Tetragonal CsKSn2Cl6 from first principles

CsKSn2Cl6 was built from CsKSn2I6 (P4/mmm; itself made from CsPbI3 by substitution) by replacing I by Cl.

Method
VASP relaxed the cell in PBEsol, with PBE PAW potentials (Cl, K_sv, Sn_d, Cs_sv), a 450 eV cutoff, Gaussian smearing of 0.02 eV. That geometry also served for the hybrid HSE06@PBE (GPAW). A copy was also relaxed with the machine-learned potential SevenNet-l3i5.

Computing times, on virtual CPUs of a shared server
Method | k-points | One run
PBEsol (VASP) | 5×5×2 | not given
HSE06@PBE (GPAW) | 3×3×1 | 98 s on 2 CPUs
SevenNet-l3i5 | n/a | under 1 s on 1 CPU
One run is the wall time to compute the 10-atom cell from scratch, at fixed geometry with those k-points, plus any analysis of its bands, orbitals and charges, which differs between methods.

A machine-learned potential finds that this structure, once disturbed, distorts and gains at least 31 meV per atom.

Properties
Property | Method and value
Band gap (eV) | PBEsol gives 0.54, HSE06@PBE gives 1.07
Formation energy (eV/atom) | PBEsol gives −1.433, SevenNet-l3i5 gives −1.447
Volume per atom (Å³) | PBEsol gives 33.17, SevenNet-l3i5 gives 35.13
Bulk modulus (GPa) | SevenNet-l3i5 gives 22
Harmonic-mean electron mass (m_e) | PBEsol gives 0.137
Harmonic-mean hole mass (m_e) | PBEsol gives 0.06

In PBEsol the gap is direct; the valence edge is mainly Cl p and Sn s; the conduction edge is mainly Sn p.

Stability
At 0 K, SevenNet-l3i5 finds it unstable, with imaginary vibration at the zone centre (down to 40i cm⁻¹).

Structure
The crystal is tetragonal, P4/mmm (No. 123), with a = 5.488 Å, c = 11.014 Å. Its sites are K 1c (1/2, 1/2, 0); Sn 2g (0, 0, 0.2477); Cl 4i (0, 1/2, 0.2423), 1a (0, 0, 0), 1b (0, 0, 1/2); Cs 1d (1/2, 1/2, 1/2). Sn has 6 Cl at 2.73 to 2.78 Å.